Relaxed structures: WS2

The crystal structure of WS2 at 3 GPa was changed from R3m to trigonal prismatic (2H), octahedral (1T) or pyrite. The composition was held, and the atoms and the lattice relaxed at 3 GPa within each structure's symmetry.

WS2 (P63/mmc), at 3 GPa, relaxed in rev-vdW-DF2 (VASP):
{"group": "P6_3/mmc", "cell": {"a": 3.146, "c": 11.956}, "sites": [["S", "4f", "1/3", "2/3", 0.6178], ["W", "2c", "1/3", "2/3", 0.25]]}

WS2 (P-3m1), at 3 GPa, relaxed in rev-vdW-DF2 (VASP):
{"group": "P-3m1", "cell": {"a": 3.183, "c": 5.791}, "sites": [["S", "2d", "1/3", "2/3", 0.2719], ["W", "1a", 0, 0, 0]]}

WS2 (Pa-3), at 3 GPa, relaxed in rev-vdW-DF2 (VASP):
{"group": "Pa-3", "cell": {"a": 5.86}, "sites": [["S", "8c", 0.1408, 0.6408, 0.8592], ["W", "4a", 0, 0, 0]]}
